Computed properties of La2MoFeGe2 (P-4m2)

This crystal was modelled from La2MoFeSi2 (P-4m2; itself made from LaMnSi by substitution) by replacing Si by Ge.

PBE: plane-wave DFT (VASP), gave the structure
SevenNet-0: machine-learned potential, relaxed for itself

Computing times, on virtual CPUs of a shared server
Method | k-points | One run
PBE (VASP) | 10×10×5 | 4.2 min on 8 CPUs
SevenNet-0 | n/a | under 1 s on 1 CPU
One run is the wall time to compute the 6-atom cell from scratch, at fixed geometry with those k-points, plus any analysis of its bands, orbitals and charges, which differs between methods.

A machine-learned potential finds that this structure, once disturbed, distorts and gains at least 10 meV per atom. The density of states is a broadened average over interpolated bands, and can be 20% or more from the value at the Fermi level itself. The spins were started parallel, and another order may lie lower.

{"space_group": "P-4m2 (No. 115)", "abc_angstrom": [4.083, 4.083, 7.907], "angles": [90, 90, 90], "sites": [["Ge", "2g", 0.5, 0, 0.2013], ["Fe", "1b", 0.5, 0.5, 0], ["Mo", "1a", 0, 0, 0], ["La", "2g", 0, 0.5, 0.34]]}

Property | PBE | SevenNet-0
Formation energy (eV/atom) | −0.385 | −0.526
Spin moment per atom (μB) | 0.30 | n/a
Volume per atom (Å³) | 21.97 | 22.30
Bulk modulus (GPa) | n/a | 61
Density of states at E_F (states/eV per atom) | 1.03 | n/a

It has no band gap in PBE, and the states at the Fermi level are mainly Mo d, Fe d and La d.

At 0 K, SevenNet-0 finds it unstable, with imaginary vibration in a supercell of 24 atoms (down to 39i cm⁻¹).